Crystal record: Sr4Zn3Ga (Pmm2)

The starting structure is a calculated one from the Alexandria database (agm003554229).

We optimised the atoms and lattice with plane-wave r2SCAN in our DFT code, keeping the symmetry. For comparison we relaxed it with the hybrid HSE06 (our DFT code), PBEsol (our DFT code) and the machine-learned potential PET-MAD-S 1.6.

Computing times, on virtual CPUs of a shared AMD EPYC server
Method | k-points | One run
r2SCAN (our DFT code) | 9×8×4 | 3.5 min on 1 CPU
PBEsol (our DFT code) | 9×8×4 | 2.3 min on 1 CPU
v2-sregTM (VASP) | 9×8×4 | not given
r2SCAN+SOC (our DFT code) | 9×8×4 | 2.7 min on 4 CPUs
HSE06 (our DFT code) | 7×7×3 | 2 min on 6 CPUs
HISS (our DFT code) | 7×7×3 | 89 s on 6 CPUs
PET-MAD-S 1.6 | n/a | under 1 s on 1 CPU
One run is the wall time to compute the 8-atom cell from scratch, at fixed geometry with those k-points, plus any analysis of its bands, orbitals and charges, which differs between methods.

HSE06 tends to make a metal's bands too wide and its moments too large, so a GGA is often nearer to measurement. The density of states is a broadened average over interpolated bands, and can be 20% or more from the value at the Fermi level itself.

The crystal is orthorhombic (Pmm2). Its primitive cell in JSON:
{"lattice_angstrom": [[4.5743, 0.0, 0.0], [0.0, 4.9008, 0.0], [0.0, 0.0, 11.1204]], "species": ["Zn", "Zn", "Zn", "Ga", "Sr", "Sr", "Sr", "Sr"], "fractional": [[0.0, 0.0, 0.6919], [0.0, 0.5, 0.1899], [0.5, 0.0, 0.5925], [0.5, 0.5, 0.0915], [0.0, 0.0, 0.999], [0.0, 0.5, 0.4961], [0.5, 0.0, 0.2849], [0.5, 0.5, 0.7894]]}

Property | r2SCAN | HSE06 | PBEsol | PET-MAD-S 1.6
Formation energy (eV/atom) | −0.266 | −0.221 | −0.219 | −0.283
Volume per atom (Å³) | 31.16 | 32.47 | 29.99 | 31.08
Bulk modulus (GPa) | 28 | 25 | 29 | 28
Density of states at E_F (states/eV per atom) | 0.79 | 0.64 | 0.88 | n/a
Shear modulus (GPa) | 14 | 14 | 12 | 13
Debye temperature from elasticity (K) | 192 | 193 | 180 | 188

It has no band gap in r2SCAN. It has none in HSE06 or HISS either.

At 0 K, PBEsol finds no imaginary vibration at the zone centre.